Relaxed structures: Cd4HgS5

Films of Cd4HgS5 with (11-20) faces were cut to different thicknesses. Each has the bulk's composition, and bare surfaces. Indices refer to the conventional cell of the ordered crystal (R3m). On the cubic axes of the simpler crystal in which Cd and Hg aren't told apart, (11-20) is of the type {110}. The in-plane lattice was held at the bulk's, and all atoms relaxed.

The (11-20) surface of Cd4HgS5 (R3m), 4.2 Å film, relaxed in PBE (VASP):
20
Lattice="17.3224 0 0 -1.0213 7.2131 0 0 0 15.103" pbc="T T F"
S 11.352 0.209 6.341
S 4.245 1.587 6.291
S 14.409 3.109 6.339
S 7.272 4.527 6.337
S 0.13 6.027 6.329
Cd 13.603 0.899 7.189
Cd 6.477 2.31 7.176
Cd 16.66 3.815 7.18
Cd 9.525 5.21 7.185
Hg 2.419 6.569 7.219
Cd 17.171 0.208 7.923
Cd 10.036 1.604 7.918
Hg 2.93 2.962 7.884
Cd 13.092 4.506 7.914
Cd 5.966 5.916 7.927
S 7.783 0.92 8.766
S 0.64 2.421 8.774
S 10.842 3.816 8.762
S 3.734 5.194 8.812
S 13.898 6.716 8.764

The (11-20) surface of Cd4HgS5 (R3m), 6.3 Å film, relaxed in PBE (VASP):
30
Lattice="17.3224 0 0 -1.0213 7.2131 0 0 0 17.206" pbc="T T F"
S 4.13 1.807 6.325
S 11.225 0.335 6.377
S 14.298 3.209 6.382
S 7.158 4.668 6.382
S -0.031 6.074 6.373
Cd 13.596 0.878 6.875
Cd 6.51 2.323 6.871
Cd 16.68 3.715 6.897
Cd 9.529 5.21 6.881
Hg 2.317 6.716 6.852
S 7.759 0.956 8.603
Cd 10.333 1.294 8.603
S 0.662 2.376 8.603
Hg 3.319 2.756 8.603
S 10.814 3.845 8.603
Cd 13.391 4.166 8.603
S 3.662 5.342 8.603
Cd 6.229 5.617 8.603
S 13.846 6.723 8.603
Cd -0.908 7.055 8.603
Cd 13.596 0.878 10.331
Cd 6.51 2.323 10.335
Cd 16.68 3.715 10.309
Cd 9.529 5.21 10.325
Hg 2.317 6.716 10.354
S 11.225 0.335 10.829
S 14.298 3.209 10.824
S 7.158 4.668 10.824
S -0.031 6.074 10.833
S 4.13 1.807 10.881

The (11-20) surface of Cd4HgS5 (R3m), 8.4 Å film, relaxed in PBE (VASP):
40
Lattice="17.3224 0 0 -1.0213 7.2131 0 0 0 19.309" pbc="T T F"
S 4.172 1.679 6.242
S 11.242 0.319 6.347
S 14.268 3.225 6.34
S 7.17 4.622 6.332
S 0.018 6.118 6.353
Cd 13.566 0.927 7.01
Cd 6.474 2.326 7.005
Cd 16.591 3.825 7
Cd 9.491 5.24 6.999
Hg 2.361 6.635 7.071
Hg 3.114 2.909 8.149
Cd 10.258 1.363 8.437
Cd 13.306 4.273 8.439
Cd 6.175 5.668 8.412
Cd -0.937 7.174 8.453
S 7.724 0.969 8.703
S 0.586 2.478 8.665
S 10.77 3.882 8.688
S 13.837 6.788 8.694
S 3.656 5.319 8.77
S 4.166 1.712 10.539
S 11.281 0.275 10.621
S 14.347 3.181 10.615
S 7.213 4.575 10.606
S 0.076 6.085 10.644
Cd 13.817 0.666 10.87
Cd 6.685 2.062 10.897
Cd -0.426 3.568 10.856
Cd 9.748 4.969 10.872
Hg 2.603 6.515 11.16
Hg 2.871 3.029 12.238
Cd 17.101 0.218 12.309
Cd 10.001 1.633 12.31
Cd 13.056 4.534 12.299
Cd 5.963 5.933 12.304
S 7.681 1.015 12.977
S 0.528 2.511 12.956
S 10.731 3.925 12.962
S 13.757 6.831 12.969
S 3.661 5.286 13.067
